Relaxed structures: SnGe2

One point defect at a time was put into SnGe2: Sn-on-Ge antisite (next to 4 Ge); Sn vacancy. The perfect cell has 24 atoms. Its lattice was held, and the atoms relaxed.

A neutral Sn-on-Ge antisite (next to 4 Ge) in SnGe2 (P-3m1), 24-atom cell, relaxed in PBEsol (GPAW):
{"group": "P3m1", "cell": {"a": 8.445, "c": 10.363}, "sites": [["Ge", "1b", "1/3", "2/3", 0.2878], ["Ge", "1c", "2/3", "1/3", 0.7292], ["Ge", "1c", "2/3", "1/3", 0.9652], ["Ge", "3d", 0.1604, 0.3209, 0.9604], ["Ge", "3d", 0.165, 0.3301, 0.7234], ["Ge", "3d", 0.3329, 0.1664, 0.0353], ["Ge", "3d", 0.3337, 0.1668, 0.2729], ["Sn", "1a", 0, 0, 0.3601], ["Sn", "1a", 0, 0, 0.6295], ["Sn", "1b", "1/3", "2/3", 0.0364], ["Sn", "3d", 0.5009, 0.0018, 0.6383], ["Sn", "3d", 0.5018, 0.0036, 0.3671]]}

A neutral Sn vacancy in SnGe2 (P-3m1), 24-atom cell, relaxed in PBEsol (GPAW):
{"group": "P3m1", "cell": {"a": 8.445, "c": 10.363}, "sites": [["Ge", "1b", "1/3", "2/3", 0.022], ["Ge", "1b", "1/3", "2/3", 0.2644], ["Ge", "1c", "2/3", "1/3", 0.7256], ["Ge", "1c", "2/3", "1/3", 0.9682], ["Ge", "3d", 0.1342, 0.2684, 0.7082], ["Ge", "3d", 0.1635, 0.3269, 0.9502], ["Ge", "3d", 0.3164, 0.1582, 0.2806], ["Ge", "3d", 0.3269, 0.1634, 0.0391], ["Sn", "1a", 0, 0, 0.4174], ["Sn", "3d", 0.0132, 0.5066, 0.6438], ["Sn", "3d", 0.5006, 0.0013, 0.3668]]}
